Magnetic moments of CaCrAl9 (P63/mmc)

The starting structure is that of CaNiAl9 (P63/mmc), with Ni replaced by Cr.

VASP relaxed the atoms and the lattice in PBE, with PBE PAW potentials (Al, Ca_pv, Cr_pv), a 520 eV cutoff, Gaussian smearing of 0.1 eV and 4×4×3 k-points along the computed cell's own vectors. The spins are collinear and spin–orbit coupling is left out, so no moment has an orbital part. An atom's moment is the part within a sphere round it, so the atoms' moments needn't add up to the cell's. In a test, such moments on V to Ni lay typically 0.2 to 0.4 μB from measured ordered moments. In a test, a search of spin orders like the one below ended with antiparallel spins for three in four known antiferromagnets, and with parallel ones for seven in eight ferromagnets.

Computing times, on virtual CPUs of a shared Intel Xeon server
Method | k-points | Work | Runs | Total CPU time
PBE (VASP) | 4×4×3 | 1 cell of 22 atoms, relaxed | 3 | 22 min
A total includes any relaxation, mostly from another method's geometry, and further runs for band edges, spin states, other properties or references, whose cells and meshes can differ.

The PBE formation energy is against the pure elements, each relaxed by the same method, and has no fitted corrections. In a test on known compounds, such values lay typically 0.05 eV per atom from measured enthalpies, and over 0.18 in one case of ten. It doesn't show whether the crystal is stable against other compounds.

The crystal is hexagonal, P63/mmc (No. 194), with a = 7.443 Å, c = 8.414 Å. These and the sites are of the conventional cell, and the computed one has 22 atoms.

Element | Site | Position | Spin moment in PBE (μB)
Al | 6h | 0.0644, 0.5322, 1/4 | 0.00
Al | 12k | 0.4141, 0.2071, 0.0226 | 0.00
Ca | 2b | 0, 0, 1/4 | −0.04
Cr | 2d | 2/3, 1/3, 1/4 | 1.60

Property | Method and value
Net spin moment of the 22-atom cell | PBE gives 3.55 μB
Formation energy | PBE gives −0.078 eV/atom
Volume | PBE gives 18.35 Å³ per atom

In PBE the state given has parallel spins, and no gap or one of under 0.1 eV. Its spins started with sizes of 3 μB on Cr. The crystal was first relaxed from a start with parallel spins, and one other pattern of signs was then tried at that geometry. The first state is the one given. The other had antiparallel spins that cancel, and lay 58 meV per atom of Cr above it. An order that wasn't tried may lie lower. The relaxation kept the symmetry of the atoms and their starting spins. Any distortions of under 0.02 Å were then averaged out.